Relaxed structures: CdZnO2

In CdZnO2 at 10 GPa, every Cd atom was replaced by Mg, Cu or Ge. Each began in the structure of CdZnO2, and the atoms and the lattice relaxed at 10 GPa within its symmetry.

MgZnO2 (P3m1), at 10 GPa, relaxed in PBEsol (Quantum ESPRESSO):
{"group": "P3m1", "cell": {"a": 3.209, "c": 14.893}, "sites": [["Mg", "1a", 0, 0, 0.1634], ["Mg", "1b", "1/3", "2/3", 0.3292], ["Mg", "1b", "1/3", "2/3", 0.9979], ["O", "1a", 0, 0, 0.2935], ["O", "1a", 0, 0, 0.629], ["O", "1a", 0, 0, 0.965], ["O", "1b", "1/3", "2/3", 0.1281], ["O", "1b", "1/3", "2/3", 0.4599], ["O", "1b", "1/3", "2/3", 0.7972], ["Zn", "1a", 0, 0, 0.4976], ["Zn", "1a", 0, 0, 0.834], ["Zn", "1b", "1/3", "2/3", 0.6656]]}

CuZnO2 (P3m1), at 10 GPa, relaxed in PBEsol (Quantum ESPRESSO):
{"group": "P3m1", "cell": {"a": 3.102, "c": 15.542}, "sites": [["Cu", "1a", 0, 0, 0.1683], ["Cu", "1b", "1/3", "2/3", 0.0032], ["Cu", "1b", "1/3", "2/3", 0.3327], ["O", "1a", 0, 0, 0.2894], ["O", "1a", 0, 0, 0.6241], ["O", "1a", 0, 0, 0.9616], ["O", "1b", "1/3", "2/3", 0.1256], ["O", "1b", "1/3", "2/3", 0.4565], ["O", "1b", "1/3", "2/3", 0.7926], ["Zn", "1a", 0, 0, 0.5001], ["Zn", "1a", 0, 0, 0.8378], ["Zn", "1b", "1/3", "2/3", 0.6687]]}

GeZnO2 (P3m1), at 10 GPa, relaxed in PBEsol (Quantum ESPRESSO):
{"group": "P3m1", "cell": {"a": 3.022, "c": 18.311}, "sites": [["Ge", "1a", 0, 0, 0.1741], ["Ge", "1b", "1/3", "2/3", 0.3639], ["Ge", "1b", "1/3", "2/3", 0.9859], ["O", "1a", 0, 0, 0.3051], ["O", "1a", 0, 0, 0.6279], ["O", "1a", 0, 0, 0.9221], ["O", "1b", "1/3", "2/3", 0.1155], ["O", "1b", "1/3", "2/3", 0.4815], ["O", "1b", "1/3", "2/3", 0.7749], ["Zn", "1a", 0, 0, 0.523], ["Zn", "1a", 0, 0, 0.817], ["Zn", "1b", "1/3", "2/3", 0.6698]]}
